Computed properties of ZrTi2VC4 (C2/m)

The starting structure is that of ZrTiC2 (R-3m), with 1/2 of the Zr replaced by V in one ordered arrangement.

Method
VASP relaxed the cell in r2SCAN, with PBE PAW potentials (C, Ti_sv, V_sv, Zr_sv), a 520 eV cutoff, Gaussian smearing of 0.1 eV. A copy was also relaxed with PBEsol (Quantum ESPRESSO) and the machine-learned potential PET-MAD-S 1.6.

Computing times, on virtual CPUs of a shared Intel Xeon server
Method | k-points | One run
r2SCAN (VASP) | 13×13×7 | not given
r2SCAN (GPAW) | 13×13×7 | 11 min on 8 CPUs
PBEsol (Quantum ESPRESSO) | 13×13×7 | not given
revTPSS (VASP) | 13×13×7 | not given
PET-MAD-S 1.6 | n/a | under 1 s on 1 CPU
One run is the wall time to compute the 8-atom cell from scratch, at fixed geometry with those k-points, plus any analysis of its bands, orbitals and charges, which differs between methods.

The formation energy's elemental references include diamond-cubic C. The density of states is a broadened average over interpolated bands, and can be 20% or more from the value at the Fermi level itself. The k-mesh alone can make changes of about 3% in the density of states, so its trend here is hardly resolved.

Properties
Property | Method and value
Formation energy (eV/atom) | r2SCAN gives −0.860, PBEsol gives −0.768, PET-MAD-S 1.6 gives −0.875
Volume per atom (Å³) | r2SCAN gives 10.59, PBEsol gives 10.32, PET-MAD-S 1.6 gives 10.66
Bulk modulus (GPa) | PET-MAD-S 1.6 gives 232
Density of states at E_F (states/eV per atom) | r2SCAN gives 0.27, PBEsol gives 0.28

It has no band gap in r2SCAN, and the states at the Fermi level are mainly V d and Ti d.

Stability
At 0 K, PET-MAD-S 1.6 finds no imaginary vibration in a supercell of 64 atoms.

Structure
The crystal is monoclinic (C2/m). Its primitive cell in extended XYZ format, in Å:
8
Lattice="-1.5543 -5.1405 -0.0021 1.5543 -5.1405 -0.0021 0 0.9339 5.3027" pbc="T T T"
C 0 -5.59 4.71
C 0 -8.354 3.389
C 0 -0.994 1.91
C 0 -3.758 0.589
Ti 0 -1.856 4.006
Ti 0 -7.491 1.293
V 0 0 0
Zr 0 -4.674 2.649